Relaxed structures: InBi

Films of InBi with (010) faces were cut to different thicknesses. Each has the bulk's composition, and bare surfaces. Indices refer to the conventional cell of the ordered crystal (Pmmn). The in-plane lattice was held at the bulk's, and all atoms relaxed.

InBi (Pmmn), relaxed in PBEsol:
{"group": "Pmmn", "origin": 2, "cell": {"a": 3.29, "b": 5.668, "c": 6.22}, "sites": [["Bi", "2a", 0.25, 0.25, 0.252], ["In", "2a", 0.25, 0.25, 0.7524]]}

The (010) surface of InBi (Pmmn), 8.5 Å film, relaxed in PBEsol:
6
Lattice="6.2197 0 0 0 3.2903 0 0 0 18.6395" pbc="T T F"
Bi 4.587 1.645 6.366
In 1.477 1.645 6.564
Bi 1.477 0 9.32
In 4.587 0 9.32
In 1.477 1.645 12.075
Bi 4.587 1.645 12.273

The (010) surface of InBi (Pmmn), 11.3 Å film, relaxed in PBEsol:
8
Lattice="6.2197 0 0 0 3.2903 0 0 0 21.4593" pbc="T T F"
Bi 4.665 1.645 6.308
In 1.555 1.645 6.775
In 4.669 0 8.99
Bi 1.558 0 9.514
Bi 4.661 1.645 11.945
In 1.551 1.645 12.469
In 4.665 0 14.684
Bi 1.555 0 15.151

The (010) surface of InBi (Pmmn), 14.1 Å film, relaxed in PBEsol:
10
Lattice="6.2197 0 0 0 3.2903 0 0 0 24.279" pbc="T T F"
Bi 4.567 1.645 6.567
In 1.445 1.645 6.652
In 4.701 0 9.269
Bi 1.58 0 9.387
In 1.461 1.645 12.14
Bi 4.587 1.645 12.14
Bi 1.58 0 14.892
In 4.701 0 15.01
In 1.445 1.645 17.627
Bi 4.567 1.645 17.712

The (010) surface of InBi (Pmmn), 16.9 Å film, relaxed in PBEsol:
12
Lattice="6.2197 0 0 0 3.2903 0 0 0 27.0988" pbc="T T F"
Bi 4.685 1.645 6.282
In 1.576 1.645 6.853
In 4.71 0 8.971
Bi 1.592 0 9.567
Bi 4.651 1.645 11.928
In 1.535 1.645 12.426
In 4.684 0 14.673
Bi 1.568 0 15.17
Bi 4.628 1.645 17.531
In 1.51 1.645 18.128
In 4.644 0 20.246
Bi 1.534 0 20.817
